Relaxed structures: La2ScInO6

In La2ScInO6, one In atom in 4 was replaced by Zr, Sn or Pb. All runs used one cell of 40 atoms, in which the atoms and the lattice relaxed.

La2ScInO6 (P21/c), relaxed in r2SCAN:
{"group": "P2_1/c", "cell": {"a": 8.187, "b": 5.704, "c": 5.869, "beta": 90.09}, "sites": [["In", "2c", 0, 0, 0.5], ["La", "4e", 0.2541, 0.0132, 0.9511], ["O", "4e", 0.06, 0.196, 0.198], ["O", "4e", 0.2552, 0.6046, 0.0376], ["O", "4e", 0.4473, 0.2044, 0.2043], ["Sc", "2d", 0.5, 0, 0.5]]}

Zr substituting for In in La2ScInO6 (P21/c), 1 in 4, relaxed in r2SCAN:
40
Lattice="0.0071 5.7305 5.8825 0.0007 -5.7089 5.8615 8.1767 0.0046 0.0054" pbc="T T T"
La 6.058 -0.074 0.3
O 0.487 1.119 1.22
O 7.718 -1.711 1.801
O 6.14 0.582 2.745
Zr 0.002 0.005 2.936
Sc 4.09 0.008 2.939
O 2.041 -0.567 3.132
La 6.072 -2.808 3.221
La 6.083 2.95 3.256
O 0.507 -3.981 4.108
O 3.676 -4.014 4.129
O 0.462 1.726 4.076
O 3.67 1.721 4.137
O 4.509 -1.153 4.681
O 7.693 -1.103 4.658
O 6.102 -3.437 5.643
La 2.123 0.089 5.578
O 6.105 2.266 5.678
In 0.002 -2.849 5.867
Sc 4.091 -2.847 5.869
In 0.005 2.871 5.877
Sc 4.094 2.873 5.88
O 2.079 -2.256 6.096
O 2.083 3.48 6.082
La 6.089 -0.069 6.176
O 0.509 1.138 7.032
O 3.673 -4.541 7.058
O 3.672 1.178 7.082
O 4.505 -1.68 7.61
O 7.674 -1.712 7.631
O 4.518 4.025 7.622
La 2.11 -2.885 8.518
La 2.105 2.796 8.503
O 6.098 0.61 8.587
In 0.006 0.016 8.808
Sc 4.094 0.019 8.811
O 2.091 -0.573 9.034
O 4.516 -1.141 10.54
O 7.679 -1.101 10.589
La 2.099 0.106 11.446

Zr substituting for In in La2ScInO6 (P21/c), 1 in 4, relaxed in PBEsol:
40
Lattice="0.0063 5.6837 5.8687 0.0042 -5.666 5.8516 8.1385 0.0015 0.0073" pbc="T T T"
La 6.018 -0.082 0.307
O 0.51 1.1 1.223
O 3.647 1.154 1.196
O 7.664 -1.69 1.807
O 6.114 0.593 2.724
Zr 0.003 0.004 2.93
Sc 4.072 0.005 2.934
O 2.029 -0.583 3.144
La 6.041 -2.773 3.233
La 6.047 2.936 3.267
O 3.649 -3.984 4.124
O 0.542 -3.947 4.103
O 0.48 1.7 4.06
O 3.644 1.697 4.129
O 7.634 -1.09 4.644
O 4.497 -1.144 4.671
O 6.064 -3.436 5.614
La 2.126 0.092 5.561
O 6.063 2.222 5.655
In 0.005 -2.829 5.856
Sc 4.074 -2.828 5.86
In 0.006 2.846 5.864
Sc 4.075 2.847 5.868
O 2.084 -2.22 6.105
O 2.087 3.472 6.081
La 6.061 -0.084 6.182
O 0.54 1.127 7.017
O 3.641 1.167 7.071
O 4.499 -1.671 7.595
O 7.606 -1.709 7.616
O 4.506 3.996 7.607
La 2.107 -2.883 8.486
La 2.103 2.758 8.469
O 6.058 0.627 8.554
In 0.008 0.013 8.79
Sc 4.077 0.014 8.794
O 2.096 -0.599 9.034
O 4.513 -1.139 10.517
O 7.614 -1.099 10.571
La 2.093 0.112 11.405

Sn substituting for In in La2ScInO6 (P21/c), 1 in 4, relaxed in r2SCAN:
40
Lattice="-0.0007 5.7159 5.8891 -0.0038 -5.7108 5.8841 8.2187 0.0022 -0.0031" pbc="T T T"
La 6.116 -0.074 0.273
O 0.492 1.12 1.175
O 4.564 -1.682 1.731
O 7.734 -1.733 1.784
O 6.115 0.616 2.716
Sn -0.001 0.001 2.943
Sc 4.108 0.002 2.942
La 6.115 -2.791 3.236
O 2.101 -0.611 3.168
La 6.129 2.952 3.238
O 0.492 -3.973 4.097
O 0.482 1.738 4.099
O 3.653 1.687 4.152
O 4.558 -1.167 4.681
O 7.724 -1.115 4.708
La 2.1 0.079 5.611
O 6.105 -3.465 5.652
O 6.107 2.247 5.651
In -0.003 -2.854 5.885
Sc 4.106 -2.853 5.884
In -0.001 2.859 5.888
Sc 4.108 2.86 5.886
O 2.108 -2.241 6.116
O 2.109 3.473 6.121
La 6.124 -0.07 6.184
O 0.497 1.11 7.045
O 3.655 -4.539 7.086
O 3.67 1.176 7.095
O 4.542 -1.681 7.624
O 7.721 -1.733 7.671
La 2.097 -2.915 8.531
La 2.086 2.769 8.535
O 6.108 0.605 8.602
In -0.003 0.004 8.83
Sc 4.106 0.005 8.828
O 2.104 -0.595 9.054
O 3.67 1.691 10.033
O 4.542 -1.166 10.562
O 7.715 -1.1 10.612
La 2.088 0.08 11.472

Sn substituting for In in La2ScInO6 (P21/c), 1 in 4, relaxed in PBEsol:
40
Lattice="-0.0026 5.676 5.8676 -0.0064 -5.6708 5.8625 8.1833 0.0027 -0.0063" pbc="T T T"
La 6.081 -0.082 0.284
O 0.52 1.113 1.173
O 4.55 -1.671 1.726
O 6.079 0.631 2.69
Sn -0.002 0.001 2.933
Sc 4.089 0.003 2.929
La 6.079 -2.763 3.236
O 2.1 -0.626 3.168
La 6.095 2.942 3.24
O 0.52 -3.948 4.086
O 0.509 1.727 4.087
O 3.629 1.677 4.132
O 4.542 -1.156 4.665
O 7.659 -1.108 4.686
O 4.532 4.515 4.662
O 6.068 -3.457 5.616
La 2.097 0.087 5.574
O 6.07 2.213 5.618
In -0.005 -2.834 5.864
Sc 4.086 -2.833 5.861
In -0.004 2.839 5.866
Sc 4.088 2.841 5.863
O 2.104 -2.208 6.106
O 2.106 3.468 6.109
La 6.086 -0.079 6.175
O 0.524 1.104 7.023
O 3.63 -4.509 7.057
O 3.644 1.166 7.065
O 4.526 -1.671 7.597
O 7.652 -1.717 7.635
O 7.668 3.955 7.639
La 2.094 -2.903 8.485
La 2.082 2.739 8.487
O 6.07 0.619 8.557
In -0.007 0.004 8.798
Sc 4.085 0.005 8.794
O 2.1 -0.609 9.032
O 3.643 1.682 9.992
O 7.645 -1.094 10.566
La 2.084 0.089 11.414

Pb substituting for In in La2ScInO6 (P21/c), 1 in 4, spin-polarized, relaxed in r2SCAN:
40
Lattice="0.0024 5.7195 5.9093 -0.0067 -5.7251 5.9147 8.2619 0.0066 -0.003" pbc="T T T"
La 6.128 -0.087 0.274
O 6.065 0.696 2.662
Pb -0.001 -0.001 2.956
Sc 4.13 0.002 2.955
O 2.195 -0.692 3.247
La 6.154 2.982 3.246
La 6.128 -2.81 3.279
O 0.476 -3.964 4.099
O 3.667 1.688 4.172
O 0.585 1.83 4.16
O 4.606 -1.171 4.711
O 4.544 4.551 4.696
O 7.677 -1.164 4.809
La 2.132 0.091 5.635
O 6.145 2.249 5.634
O 6.136 -3.489 5.701
In -0.004 -2.864 5.913
Sc 4.127 -2.861 5.912
In 0 2.858 5.911
Sc 4.131 2.862 5.909
O 2.118 -2.232 6.122
La 6.141 -0.064 6.23
O 2.118 3.475 6.184
O 0.576 -4.557 7.015
O 3.648 -4.551 7.112
O 0.489 1.09 7.064
O 3.718 1.172 7.123
O 4.595 4.035 7.646
O 7.777 -1.757 7.725
O 4.542 -1.692 7.664
O 7.678 3.894 7.658
La 2.125 -2.911 8.544
La 2.108 2.741 8.573
O 6.142 0.569 8.659
In -0.003 -0.004 8.868
Sc 4.128 -0.001 8.867
O 2.113 -0.571 9.074
O 3.714 1.69 10.069
O 7.767 -1.092 10.669
La 2.115 0.062 11.504

Pb substituting for In in La2ScInO6 (P21/c), 1 in 4, spin-polarized, relaxed in PBEsol:
40
Lattice="0.002 5.6785 5.8834 -0.0112 -5.6831 5.8878 8.232 0.0095 -0.0064" pbc="T T T"
La 6.093 -0.095 0.285
O 6.037 0.707 2.639
Pb -0.002 -0.001 2.943
Sc 4.114 0.004 2.94
O 2.19 -0.7 3.241
La 6.121 2.971 3.243
La 6.093 -2.779 3.275
O 0.507 -3.94 4.087
O 3.65 1.679 4.149
O 0.617 1.81 4.149
O 4.587 -1.158 4.692
O 4.533 4.521 4.675
O 7.605 -1.163 4.77
La 2.135 0.102 5.594
O 6.113 2.217 5.598
O 6.102 -3.479 5.661
In -0.008 -2.843 5.887
Sc 4.108 -2.838 5.883
In -0.001 2.838 5.885
Sc 4.115 2.843 5.881
O 2.114 -2.197 6.106
La 6.106 -0.071 6.212
O 2.116 3.469 6.165
O 0.611 -4.513 6.997
O 0.519 1.085 7.037
O 3.629 -4.518 7.075
O 3.696 1.165 7.087
O 4.528 -1.679 7.629
O 7.612 3.876 7.614
O 4.579 4.007 7.613
O 7.709 -1.736 7.68
La 2.123 -2.897 8.492
La 2.108 2.714 8.52
O 6.108 0.585 8.607
In -0.007 -0.003 8.828
Sc 4.109 0.001 8.825
O 2.11 -0.583 9.043
O 3.69 1.682 10.021
O 7.699 -1.083 10.613
La 2.112 0.074 11.438
